Crystal record: Ba2La6Te5S3 (Imm2)

This crystal was modelled from SrLa3Te4 (Cmmm) by replacing Sr by Ba, then replacing 37.5% of the Te by S in an ordered pattern.

The geometry is from PBEsol (VASP, 520 eV cutoff) under symmetry constraints. Values from the machine-learned potential SevenNet-l3i5 follow a separate relaxation.

Computing times, on virtual CPUs of a shared Intel Xeon server
Method | k-points | One run
PBEsol (VASP) | 5×5×5 | 5 min on 16 CPUs
SevenNet-l3i5 | n/a | under 1 s on 1 CPU
One run is the wall time to compute the 16-atom cell from scratch, at fixed geometry with those k-points, plus any analysis of its bands, orbitals and charges, which differs between methods.

The formation energy's elemental references include the S8 molecule. The density of states is a broadened average over interpolated bands, and can be 20% or more from the value at the Fermi level itself.

Formation energy (eV/atom): PBEsol gives −1.735, SevenNet-l3i5 gives −1.721
Volume per atom (Å³): PBEsol gives 31.39, SevenNet-l3i5 gives 33.24
Density of states within 0.4 eV of E_F (states/eV per atom): PBEsol gives 0.52

It has no band gap in PBEsol, and the states at the Fermi level are mainly La d and La f. PBEsol in the program GPAW has no result, as it didn't converge within the allowed steps.

At 0 K, SevenNet-l3i5 finds it unstable, with imaginary vibration at the zone centre (down to 59i cm⁻¹). Its PBEsol energy of mixing from BaLa3Te4 and BaLa3S4 in the Cmmm structure is +97 meV/atom.

The crystal is orthorhombic (Imm2). Its primitive cell in extended XYZ format, in Å:
16
Lattice="0 0 8.8943 4.4865 -6.2937 4.4472 4.4865 6.2937 4.4472" pbc="T T T"
Ba 4.486 -6.168 4.447
Ba 4.486 6.279 8.894
Te 2.334 0.021 11.118
Te 2.334 0.021 6.67
Te 6.639 0.021 11.118
Te 6.639 0.021 6.67
Te 4.486 3.047 4.447
S 4.486 -3.035 8.894
S 4.486 -3.106 4.447
S 4.486 3.035 8.894
La 4.486 -0.007 8.894
La 4.486 -0.22 4.447
La 6.592 -3.124 6.546
La 6.592 -3.124 11.243
La 2.381 -3.124 11.243
La 2.381 -3.124 6.546